Cu5FeSe6 (P3m1)

The starting structure is that of CuSe (P6_3/mmc), with 1/6 of the Cu replaced by Fe in one ordered arrangement.

How was it computed?
We optimised the atoms and lattice with plane-wave PBEsol in VASP, keeping the symmetry. For comparison we relaxed it with the machine-learned potential PET-OMat-S.

Computing times, on virtual CPUs of a shared server
Method | k-points | One run
PBEsol (VASP) | 9×9×2 | 2 min on 16 CPUs
PET-OMat-S | n/a | under 1 s on 1 CPU
One run is the wall time to compute the 12-atom cell from scratch, at fixed geometry with those k-points, plus any analysis of its bands, orbitals and charges, which differs between methods.

A machine-learned potential finds that this structure, once disturbed, distorts and gains at least 10 meV per atom. The density of states is a broadened average over interpolated bands, and can be 20% or more from the value at the Fermi level itself. The spins were started parallel, and another order may lie lower.

Where are the atoms?
data_Cu5FeSe6
_symmetry_space_group_name_H-M 'P3m1'
_symmetry_Int_Tables_number 156
_cell_length_a 3.838
_cell_length_b 3.838
_cell_length_c 17.596
_cell_angle_alpha 90
_cell_angle_beta 90
_cell_angle_gamma 120
loop_
_atom_site_label
_atom_site_fract_x
_atom_site_fract_y
_atom_site_fract_z
Fe1 0.3333 0.6667 0.1216
Cu1 0.6667 0.3333 0.2025
Cu2 0.3333 0.6667 0.7953
Cu3 0.6667 0.3333 0.6083
Cu4 0.3333 0.6667 0.3906
Cu5 0.6667 0.3333 0.8811
Se1 0.6667 0.3333 0.742
Se2 0.3333 0.6667 0.2554
Se3 0 0 0.5676
Se4 0 0 0.0815
Se5 0 0 0.4292
Se6 0 0 0.925

What does the calculation predict?
Formation energy (eV/atom): PBEsol gives −0.083, PET-OMat-S gives −0.095
Spin moment per atom (μB): PBEsol gives 0.13
Volume per atom (Å³): PBEsol gives 18.70, PET-OMat-S gives 19.94
Density of states within 0.4 eV of E_F (states/eV per atom): PBEsol gives 0.60

It has no band gap in PBEsol, and the states at the Fermi level are mainly Fe d, Cu d and Se p.

What is known of its stability?
At 0 K, PET-OMat-S finds a vibration that is very soft or unstable.